Relaxed structures: Si3N4

The crystal structure of Si3N4 at 15 GPa was changed from P63/m to P63, I-43d or Fd-3m. The composition was held, and the atoms and the lattice relaxed at 15 GPa within each structure's symmetry.

Si3N4 (I-43d), at 15 GPa, relaxed in r2SCAN (VASP):
{"group": "I-43d", "cell": {"a": 6.335}, "sites": [["N", "16c", 0.0292, 0.4708, 0.5292], ["Si", "12a", 0, 0.25, 0.375]]}

Si3N4 (I-43d), at 15 GPa, relaxed in PBEsol (Quantum ESPRESSO):
{"group": "I-43d", "cell": {"a": 6.345}, "sites": [["N", "16c", 0.0281, 0.4719, 0.5281], ["Si", "12a", 0, 0.25, 0.375]]}

Si3N4 (Fd-3m), at 15 GPa, relaxed in r2SCAN (VASP):
{"group": "Fd-3m", "origin": 2, "cell": {"a": 7.622}, "sites": [["N", "32e", 0.0072, 0.0072, 0.2428], ["Si", "8b", 0.125, 0.125, 0.625], ["Si", "16c", 0, 0, 0]]}

Si3N4 (Fd-3m), at 15 GPa, relaxed in PBEsol (Quantum ESPRESSO):
{"group": "Fd-3m", "origin": 2, "cell": {"a": 7.632}, "sites": [["N", "32e", 0.0072, 0.0072, 0.2428], ["Si", "8b", 0.125, 0.125, 0.625], ["Si", "16c", 0, 0, 0]]}
